Relaxed structures: Cd3Se2Te

Films of Cd3Se2Te with (11-20) faces were cut to different thicknesses. Each has the bulk's composition, and bare surfaces. Indices refer to the conventional cell of the ordered crystal (P3m1). On the cubic axes of the simpler crystal in which Se and Te aren't told apart, (11-20) is of the type {110}. The in-plane lattice was held at the bulk's, and all atoms relaxed.

The (11-20) surface of Cd3Se2Te (P3m1), 4.4 Å film, relaxed in PBEsol (Quantum ESPRESSO):
12
Lattice="10.789 0 0 0 7.6276 0 0 0 15.2011" pbc="T T F"
Te 8.216 3.63 6.082
Se 4.608 1.036 6.35
Se 1.064 6.207 6.369
Cd 10.71 4.037 7.228
Cd 7.005 1.435 7.268
Cd 3.462 6.538 7.299
Cd 3.462 2.724 7.902
Cd 7.005 5.249 7.933
Cd 10.71 0.223 7.974
Se 1.064 2.393 8.832
Se 4.608 4.849 8.851
Te 8.216 7.444 9.119

The (11-20) surface of Cd3Se2Te (P3m1), 6.6 Å film, relaxed in PBEsol (Quantum ESPRESSO):
18
Lattice="10.789 0 0 0 7.6276 0 0 0 17.4022" pbc="T T F"
Te 8.092 3.873 6.166
Se 4.417 1.239 6.398
Se 0.989 6.316 6.412
Cd 6.932 1.49 6.89
Cd 10.724 4.023 6.987
Cd 3.484 6.543 7.021
Cd 3.713 2.34 8.701
Se 1.034 2.382 8.701
Cd 7.288 4.807 8.701
Se 4.604 4.88 8.701
Cd 0.267 7.427 8.701
Te 8.22 7.473 8.701
Cd 10.724 4.023 10.415
Cd 3.484 6.543 10.381
Cd 6.932 1.49 10.512
Se 4.417 1.239 11.004
Se 0.989 6.316 10.99
Te 8.092 3.873 11.236

The (11-20) surface of Cd3Se2Te (P3m1), 8.8 Å film, relaxed in PBEsol (Quantum ESPRESSO):
24
Lattice="10.789 0 0 0 7.6276 0 0 0 19.6033" pbc="T T F"
Te 8.14 3.823 6.044
Se 4.433 1.22 6.376
Se 0.985 6.308 6.407
Cd 6.918 1.547 6.998
Cd 10.68 4.068 7.131
Cd 3.43 6.603 7.184
Cd 7.174 4.929 8.407
Cd 3.67 2.44 8.551
Cd 0.181 7.545 8.555
Se 1.02 2.442 8.817
Se 4.547 4.944 8.829
Te 8.163 7.524 8.813
Se 4.547 1.131 10.774
Te 8.163 3.71 10.79
Se 1.02 6.256 10.787
Cd 0.181 3.731 11.048
Cd 3.67 6.254 11.052
Cd 7.174 1.115 11.196
Cd 3.43 2.789 12.42
Cd 10.68 0.254 12.472
Cd 6.918 5.361 12.605
Se 0.985 2.495 13.197
Se 4.433 5.033 13.228
Te 8.14 0.009 13.559
